Relaxed structures: Hf4Bi2SbP

In Hf4Bi2SbP, one Sb atom in 4 was replaced by Ga, As or Ag. All runs used one cell of 32 atoms, in which the atoms and the lattice relaxed.

Hf4Bi2SbP (P-3m1), relaxed in PBEsol (VASP):
{"group": "P-3m1", "cell": {"a": 3.907, "c": 13.602}, "sites": [["Bi", "2d", "1/3", "2/3", 0.2631], ["Hf", "2d", "1/3", "2/3", 0.5906], ["Hf", "2d", "1/3", "2/3", 0.8771], ["P", "1b", 0, 0, 0.5], ["Sb", "1a", 0, 0, 0]]}

Ga substituting for Sb in Hf4Bi2SbP (P-3m1), 1 in 4, relaxed in r2SCAN (VASP):
{"group": "P-3m1", "cell": {"a": 7.883, "c": 13.538}, "sites": [["Bi", "2d", "1/3", "2/3", 0.2547], ["Bi", "6i", 0.1666, 0.3331, 0.7375], ["Ga", "1a", 0, 0, 0], ["Hf", "2d", "1/3", "2/3", 0.5914], ["Hf", "2d", "1/3", "2/3", 0.8773], ["Hf", "6i", 0.1563, 0.3126, 0.1175], ["Hf", "6i", 0.169, 0.3381, 0.4075], ["P", "1b", 0, 0, 0.5], ["P", "3f", 0, 0.5, 0.5], ["Sb", "3e", 0, 0.5, 0]]}

Ga substituting for Sb in Hf4Bi2SbP (P-3m1), 1 in 4, relaxed in PBEsol (VASP):
{"group": "P-3m1", "cell": {"a": 7.784, "c": 13.548}, "sites": [["Bi", "2d", "1/3", "2/3", 0.2552], ["Bi", "6i", 0.1666, 0.3331, 0.737], ["Ga", "1a", 0, 0, 0], ["Hf", "2d", "1/3", "2/3", 0.5917], ["Hf", "2d", "1/3", "2/3", 0.8775], ["Hf", "6i", 0.1567, 0.3134, 0.1175], ["Hf", "6i", 0.1686, 0.3373, 0.4075], ["P", "1b", 0, 0, 0.5], ["P", "3f", 0, 0.5, 0.5], ["Sb", "3e", 0, 0.5, 0]]}

As substituting for Sb in Hf4Bi2SbP (P-3m1), 1 in 4, relaxed in r2SCAN (VASP):
{"group": "P-3m1", "cell": {"a": 7.896, "c": 13.468}, "sites": [["As", "1a", 0, 0, 0], ["Bi", "2d", "1/3", "2/3", 0.2531], ["Bi", "6i", 0.1667, 0.3334, 0.7378], ["Hf", "2d", "1/3", "2/3", 0.591], ["Hf", "2d", "1/3", "2/3", 0.8777], ["Hf", "6i", 0.1541, 0.3082, 0.1163], ["Hf", "6i", 0.1697, 0.3395, 0.4072], ["P", "1b", 0, 0, 0.5], ["P", "3f", 0, 0.5, 0.5], ["Sb", "3e", 0, 0.5, 0]]}

As substituting for Sb in Hf4Bi2SbP (P-3m1), 1 in 4, relaxed in PBEsol (VASP):
{"group": "P-3m1", "cell": {"a": 7.797, "c": 13.479}, "sites": [["As", "1a", 0, 0, 0], ["Bi", "2d", "1/3", "2/3", 0.2534], ["Bi", "6i", 0.1668, 0.3335, 0.7374], ["Hf", "2d", "1/3", "2/3", 0.5913], ["Hf", "2d", "1/3", "2/3", 0.8781], ["Hf", "6i", 0.1543, 0.3086, 0.1162], ["Hf", "6i", 0.1692, 0.3385, 0.407], ["P", "1b", 0, 0, 0.5], ["P", "3f", 0, 0.5, 0.5], ["Sb", "3e", 0, 0.5, 0]]}

Ag substituting for Sb in Hf4Bi2SbP (P-3m1), 1 in 4, relaxed in r2SCAN (VASP):
{"group": "P-3m1", "cell": {"a": 7.883, "c": 13.615}, "sites": [["Ag", "1a", 0, 0, 0], ["Bi", "2d", "1/3", "2/3", 0.2566], ["Bi", "6i", 0.1668, 0.3335, 0.7366], ["Hf", "2d", "1/3", "2/3", 0.5908], ["Hf", "2d", "1/3", "2/3", 0.877], ["Hf", "6i", 0.1611, 0.3222, 0.1218], ["Hf", "6i", 0.1676, 0.3351, 0.409], ["P", "1b", 0, 0, 0.5], ["P", "3f", 0, 0.5, 0.5], ["Sb", "3e", 0, 0.5, 0]]}

Ag substituting for Sb in Hf4Bi2SbP (P-3m1), 1 in 4, relaxed in PBEsol (VASP):
{"group": "P-3m1", "cell": {"a": 7.739, "c": 13.76}, "sites": [["Ag", "1a", 0, 0, 0], ["Bi", "2d", "1/3", "2/3", 0.2584], ["Bi", "6i", 0.1665, 0.3331, 0.7357], ["Hf", "2d", "1/3", "2/3", 0.5912], ["Hf", "2d", "1/3", "2/3", 0.8768], ["Hf", "6i", 0.1625, 0.325, 0.1228], ["Hf", "6i", 0.1674, 0.3349, 0.4089], ["P", "1b", 0, 0, 0.5], ["P", "3f", 0, 0.5, 0.5], ["Sb", "3e", 0, 0.5, 0]]}
